Relaxed structures: InGaAlAs3

The amount of Zn in InGaAlAs3 was varied, by putting it in place of one Al atom (site 2 of 2) in cells of 48 and 24 atoms. In each cell the atoms and the lattice relaxed.

Zn substituting for Al (site 2 of 2) in InGaAlAs3 (Pmm2), 12.5% Zn, relaxed in PBEsol (Quantum ESPRESSO):
{"group": "Amm2", "cell": {"a": 12.319, "b": 16.299, "c": 11.668}, "sites": [["Al", "2a", 0, 0, 0.3737], ["Al", "4d", 0, 0.249, 0.8758], ["Al", "4e", 0.5, 0.1245, 0.6252], ["Al", "4e", 0.5, 0.1249, 0.1253], ["As", "2b", 0.5, 0, 0.2429], ["As", "2b", 0.5, 0, 0.7435], ["As", "4c", 0.1534, 0, 0.7452], ["As", "4c", 0.1563, 0, 0.2432], ["As", "4d", 0, 0.1241, 0.9949], ["As", "4d", 0, 0.1249, 0.4952], ["As", "4e", 0.5, 0.2497, 0.7424], ["As", "8f", 0.1563, 0.2489, 0.7447], ["As", "8f", 0.3299, 0.1243, 0.014], ["As", "8f", 0.3307, 0.1254, 0.5127], ["Ga", "8f", 0.1579, 0.1262, 0.1237], ["Ga", "8f", 0.1604, 0.1233, 0.6244], ["In", "4c", 0.3264, 0, 0.8724], ["In", "4c", 0.3281, 0, 0.374], ["In", "8f", 0.3287, 0.2491, 0.8744], ["Zn", "2a", 0, 0, 0.8767]]}

Zn substituting for Al (site 2 of 2) in InGaAlAs3 (Pmm2), 25% Zn, relaxed in PBEsol (Quantum ESPRESSO):
{"group": "Amm2", "cell": {"a": 12.213, "b": 8.182, "c": 11.697}, "sites": [["Al", "2a", 0, 0, 0.5026], ["Al", "4e", 0.5, 0.2497, 0.2505], ["As", "2b", 0.5, 0, 0.3674], ["As", "2b", 0.5, 0, 0.8668], ["As", "4c", 0.1533, 0, 0.8697], ["As", "4c", 0.1551, 0, 0.3678], ["As", "4d", 0, 0.2481, 0.1191], ["As", "8f", 0.33, 0.2496, 0.1373], ["Ga", "8f", 0.1581, 0.2469, 0.7498], ["In", "4c", 0.3268, 0, 0.9992], ["In", "4c", 0.3275, 0, 0.4995], ["Zn", "2a", 0, 0, 0.0036]]}
